Tetragonal Nb2Hf2GeSi from first principles

Nb2Hf2GeSi was derived from Zr2Ti2GeSi (P4mm) by replacing Zr by Nb, then replacing Ti by Hf.

The DFT code relaxed the cell in r2SCAN, with the DFT code's soft PAW datasets, plane waves to 500 eV, Gaussian smearing of 0.1 eV. A copy was also relaxed with the hybrid HSE06, PBEsol and the machine-learned potential MACE-MPA-0.

Computing times, on virtual CPUs of a shared AMD EPYC server
Method | k-points | One run
r2SCAN | 10×10×5 | 66 s on 1 CPU
PBEsol | 10×10×5 | 44 s on 1 CPU
r2SCAN+SOC | 10×10×5 | 86 s on 2 CPUs
HSE06 | 8×8×4 | 62 s on 4 CPUs
MACE-MPA-0 | n/a | under 1 s on 1 CPU
One run is the wall time to compute the 6-atom cell from scratch, at fixed geometry with those k-points, plus any analysis of its bands, orbitals and charges, which differs between methods.

HSE06 tends to make a metal's bands too wide and its moments too large, so a GGA is often nearer to measurement. The density of states is a broadened average over interpolated bands, and can be 20% or more from the value at the Fermi level itself.

The crystal is tetragonal (P4mm). Its primitive cell in JSON:
{"lattice_angstrom": [[-3.7902, 0.0, 0.0], [0.0, -3.7902, 0.0], [0.0, 0.0, 7.4507]], "species": ["Si", "Hf", "Hf", "Ge", "Nb", "Nb"], "fractional": [[0.5, 0.5, 0.9226], [0.5, 0.0, 0.6502], [0.0, 0.5, 0.6502], [0.0, 0.0, 0.3679], [0.0, 0.0, 0.0087], [0.5, 0.5, 0.2737]]}

Property | r2SCAN | HSE06 | PBEsol | MACE-MPA-0
Formation energy (eV/atom) | −0.346 | −0.338 | −0.367 | −0.370
Volume per atom (Å³) | 17.84 | 17.76 | 17.45 | 18.01
Bulk modulus (GPa) | n/a | n/a | 157 | n/a
Density of states at E_F (states/eV per atom) | 0.64 | 0.53 | 0.67 | n/a
Shear modulus (GPa) | n/a | n/a | 50 | n/a
Highest phonon at Γ (cm⁻¹) | 372 | 380 | 374 | 342

It has no band gap in r2SCAN, and the states at the Fermi level are mainly Nb d and Hf d. It has none in HSE06 either.

At 0 K, r2SCAN finds no imaginary vibration at the zone centre, though HSE06 finds a vibration that is very soft or unstable.